Relaxed structures: Sr2ScNbO6

In Sr2ScNbO6, every Sr atom was replaced by Ca, Ba or Pb. Each began in the structure of Sr2ScNbO6, and the atoms and the lattice relaxed within its symmetry.

Ba2ScNbO6 (P4/mmm), held on the lattice of Sr2ScNbO6, relaxed in r2SCAN (VASP):
{"group": "P4/mmm", "cell": {"a": 4.051, "c": 8.145}, "sites": [["Ba", "2h", 0.5, 0.5, 0.269], ["Nb", "1a", 0, 0, 0], ["O", "2e", 0, 0.5, 0.5], ["O", "2f", 0, 0.5, 0], ["O", "2g", 0, 0, 0.2359], ["Sc", "1b", 0, 0, 0.5]]}

Ba2ScNbO6 (P4/mmm), held on the lattice of Sr2ScNbO6, relaxed in PBEsol (ABINIT):
{"group": "P4/mmm", "cell": {"a": 4.025, "c": 8.097}, "sites": [["Ba", "2h", 0.5, 0.5, 0.2692], ["Nb", "1a", 0, 0, 0], ["O", "2e", 0, 0.5, 0.5], ["O", "2f", 0, 0.5, 0], ["O", "2g", 0, 0, 0.2372], ["Sc", "1b", 0, 0, 0.5]]}

Ba2ScNbO6 (P4/mmm), held on the lattice of Sr2ScNbO6, relaxed in PBE (CP2K):
{"group": "P4/mmm", "cell": {"a": 4.083, "c": 8.221}, "sites": [["Ba", "2h", 0.5, 0.5, 0.2681], ["Nb", "1a", 0, 0, 0], ["O", "2e", 0, 0.5, 0.5], ["O", "2f", 0, 0.5, 0], ["O", "2g", 0, 0, 0.2361], ["Sc", "1b", 0, 0, 0.5]]}
